Relaxed structures: ZnSiO3

In ZnSiO3, one Zn atom in 8 was replaced by Pt or Pb. All runs used one cell of 40 atoms, in which the atoms and the lattice relaxed.

Pt substituting for Zn in ZnSiO3 (Ibam), 1 in 8, relaxed in PBEsol:
40
Lattice="-5.5896 5.026 0.2938 3.0762 5.0256 4.6764 8.0604 4.9768 -5.1792" pbc="T T T"
O 3.238 8.544 -4.54
Si 4.561 9.109 -3.799
Zn 1.854 7.535 -3.657
O 5.476 7.845 -3.236
O 0.234 8.243 -2.909
O 4.014 4.984 -2.59
O 3.993 9.994 -2.536
O 8.016 7.152 -2.076
O 2.331 6.864 -1.909
Zn 6.162 7.413 -1.457
Zn 0.616 2.588 -1.251
Si 3.41 5.804 -1.322
Si 3.421 10.93 -1.319
Zn 0.664 7.515 -1.171
Si -2.184 5.835 -1.039
O 4.695 6.473 -0.577
O 4.737 11.532 -0.599
O -0.991 6.788 -0.488
O 8.52 10.07 -0.308
O 2.566 4.905 -0.235
O 2.547 10.123 -0.194
O 6.498 8.399 0.168
O -2.649 4.958 0.262
O 1.216 2.85 0.61
O 1.058 8.166 0.609
Si 7.748 9.193 0.839
Zn 5.012 7.513 1.027
Si 2.178 4.098 1.136
Si 2.171 9.224 1.13
Pt -0.685 2.512 1.214
Zn -0.634 7.495 1.26
O 3.532 8.554 1.723
O -2.052 8.524 2.064
O 1.536 5.034 2.318
O 1.51 10.045 2.369
O 5.2 6.627 2.734
O -0.524 6.485 2.898
Si 0.856 5.919 3.525
Zn -1.902 7.539 3.719
O 1.853 7.183 3.928

Pt substituting for Zn in ZnSiO3 (Ibam), 1 in 8, relaxed in r2SCAN:
40
Lattice="-5.5988 4.991 0.2848 3.0891 4.9909 4.6785 8.0647 4.9402 -5.1597" pbc="T T T"
O 3.243 8.49 -4.53
Si 4.553 9.054 -3.784
Zn 1.851 7.488 -3.647
O 5.467 7.804 -3.215
O 0.22 8.181 -2.904
O 4.019 4.957 -2.585
O 3.981 9.933 -2.525
O 8.024 7.097 -2.054
O 2.351 6.832 -1.897
Zn 6.167 7.365 -1.442
Zn 0.615 2.565 -1.25
Si 3.418 5.768 -1.317
Si 3.417 10.855 -1.302
Zn 0.67 7.461 -1.164
Si -2.187 5.794 -1.038
O 4.695 6.424 -0.567
O 4.728 11.453 -0.588
O -0.998 6.742 -0.495
O 8.537 9.992 -0.296
O 2.572 4.873 -0.236
O 2.546 10.05 -0.181
O 6.523 8.337 0.187
O -2.655 4.93 0.265
O 1.223 2.834 0.608
O 1.076 8.092 0.624
Si 7.766 9.128 0.853
Zn 5.026 7.46 1.039
Si 2.186 4.068 1.13
Si 2.176 9.154 1.14
Pt -0.688 2.495 1.21
Zn -0.63 7.436 1.259
O 3.537 8.496 1.724
O -2.061 8.461 2.048
O 1.535 4.989 2.309
O 1.512 9.965 2.377
O 5.227 6.584 2.749
O -0.516 6.434 2.903
Si 0.861 5.869 3.516
Zn -1.904 7.487 3.712
O 1.861 7.117 3.915

Pb substituting for Zn in ZnSiO3 (Ibam), 1 in 8, relaxed in PBEsol:
40
Lattice="-5.4216 5.5375 0.4353 2.8645 5.5387 4.6342 7.8327 5.3734 -5.2098" pbc="T T T"
Pb 6.763 8.125 -4.153
O 3.415 9.055 -4.231
Si 4.363 10.243 -3.611
O 0.367 9.19 -2.758
O 5.599 9.702 -2.723
O 4.026 5.537 -2.569
O 3.472 11.205 -2.627
O 7.438 7.507 -2.061
O 2.04 7.191 -1.934
Zn 5.915 8.437 -1.356
Si 3.297 6.339 -1.341
Si 3.175 11.983 -1.206
Zn 0.639 8.23 -1.084
Si -2.054 6.353 -0.959
O 4.44 7.314 -0.724
O 4.508 12.741 -0.645
O 7.991 10.888 -0.454
O -0.864 7.259 -0.311
O 2.699 5.402 -0.135
O 2.629 11.043 0.019
O -2.783 5.565 0.278
O 1.003 3.406 0.353
O 6.175 9.215 0.37
O 0.781 9.264 0.552
Zn 4.645 8.22 0.947
Si 7.427 10.099 0.866
Si 2.034 4.465 1.034
Zn 4.656 13.711 1.038
Si 2.006 10.11 1.215
Zn -0.7 8.272 1.336
O 3.177 9.13 1.769
O 1.071 5.246 2.116
O -2.146 9.242 2.21
O 5.092 7.243 2.528
O 1.454 10.915 2.53
O -0.245 7.4 3.023
Zn 3.545 8.021 3.339
Si 0.813 6.208 3.418
O 2.264 6.743 3.883
Zn -1.752 8.312 3.885
